Crystal record: Y2ZnSb4 (P-4m2)

The starting structure is a calculated one from the Alexandria database (agm006030532).

How was it computed?
The geometry is from r2SCAN (500 eV cutoff) under symmetry constraints. Values from PBEsol and the machine-learned potential PET-OMAD-S follow a separate relaxation.

Computing times, on virtual CPUs of a shared AMD EPYC server
Method | k-points | One run
r2SCAN | 9×9×4 | 75 s on 1 CPU
PBEsol | 9×9×4 | 42 s on 1 CPU
HSE06 | 7×7×3 | 60 s on 4 CPUs
PET-OMAD-S | n/a | under 1 s on 1 CPU
One run is the wall time to compute the 7-atom cell from scratch, at fixed geometry with those k-points, plus any analysis of its bands, orbitals and charges, which differs between methods.

The resistivity is only the part that phonons cause in a perfect, ordered crystal, by the Boltzmann equation with harmonic phonons and no thermal expansion. In tests, half of 74 compounds measured 1.1 to 2 times r2SCAN's value, or 1.2 to 2.1 times PBEsol's, in part from their defects. A quarter measured more, carbides often several times as much, and a few about a third less than was computed. The mean over directions is the inverse of the mean conductivity, and is near a polycrystal's value.

Where are the atoms?
The crystal is tetragonal (P-4m2). Its primitive cell in JSON:
{"lattice_angstrom": [[4.2775, 0.0, 0.0], [0.0, 4.2775, 0.0], [0.0, 0.0, 10.1019]], "species": ["Zn", "Y", "Y", "Sb", "Sb", "Sb", "Sb"], "fractional": [[0.0, 0.0, 0.0], [0.0, 0.5, 0.254], [0.5, 0.0, 0.746], [0.5, 0.5, 0.5], [0.0, 0.0, 0.5], [0.0, 0.5, 0.8437], [0.5, 0.0, 0.1563]]}

What does the calculation predict?
Method | Formation energy (eV/atom) | Volume per atom (Å³) | Resistivity from phonons at 300 K (mean over directions), in μΩ cm | Bulk modulus (GPa)
r2SCAN | −0.794 | 26.41 | 25.5 | n/a
PBEsol | −0.712 | 25.28 | 19.7 | 67
PET-OMAD-S | −0.716 | 25.31 | n/a | 63

It has no band gap in r2SCAN. It has none in HSE06 either.

What is known of its stability?
At 0 K, r2SCAN finds no imaginary vibration in a supercell of 126 atoms.